Computed properties of RbAgInF6 (C2)

This crystal was derived from RbAgGaF6 (C2) by replacing Ga by In.

How was it computed?
Our DFT code relaxed the cell in r2SCAN, with our DFT code's soft PAW datasets, plane waves to 500 eV, Gaussian smearing of 0.1 eV. A copy was also relaxed with the hybrid HSE06 (our DFT code), PBEsol (our DFT code) and the machine-learned potential PET-MAD-S 1.6.

Computing times, on virtual CPUs of a shared AMD EPYC server
Method | k-points | One run
r2SCAN (our DFT code) | 6×6×5 | 80 s on 1 CPU
PBEsol (our DFT code) | 6×6×5 | 51 s on 1 CPU
SCAN+rVV10 (VASP) | 6×6×5 | not given
r2SCAN (our DFT code, second run) | 6×6×5 | 45 s on 1 CPU
HSE06 (our DFT code) | 6×6×5 | 71 s on 4 CPUs
PET-MAD-S 1.6 | n/a | under 1 s on 1 CPU
One run is the wall time to compute the 9-atom cell from scratch, at fixed geometry with those k-points, plus any analysis of its bands, orbitals and charges, which differs between methods.

HSE06 tends to make a metal's bands too wide and its moments too large, so a GGA is often nearer to measurement. The density of states is a broadened average over interpolated bands, and can be 20% or more from the value at the Fermi level itself. A review of the runs doubts the density of states, as the average over energy may be far from the value at the Fermi level itself, and can even change the other way.

Where are the atoms?
Monoclinic, C2 (No. 5), with a = 5.984 Å, b = 9.753 Å, c = 5.933 Å, β = 92.1°
F 4c (0.370, 0.003, 0.313), 4c (0.157, 0.203, 0.720), 4c (0.303, 0.324, 0.325)
In 2b (0, 0.334, 1/2)
Rb 2a (0, 0.998, 0)
Ag 2b (0, 0.673, 1/2)

What does the calculation predict?
Property | r2SCAN | HSE06 | PBEsol | PET-MAD-S 1.6
Formation energy (eV/atom) | −2.312 | −2.134 | −2.084 | −2.330
Volume per atom (Å³) | 19.23 | 19.72 | 19.21 | 19.46
Bulk modulus (GPa) | n/a | n/a | 25 | 26
Density of states at E_F (states/eV per atom) | 0.62 | 0.60 | 0.62 | n/a
Shear modulus (GPa) | n/a | n/a | 10 | 8
Debye temperature from elasticity (K) | n/a | n/a | 192 | 175
Highest phonon at Γ (cm⁻¹) | 492 | 496 | 479 | 498

It has no band gap in r2SCAN, and the states at the Fermi level are mainly Ag d and F p. It has none in HSE06 either. Local-orbital LDA in the program SIESTA disagrees on the volume per atom, giving 17.55 Å³.

What is known of its stability?
At 0 K, r2SCAN finds no imaginary vibration at the zone centre.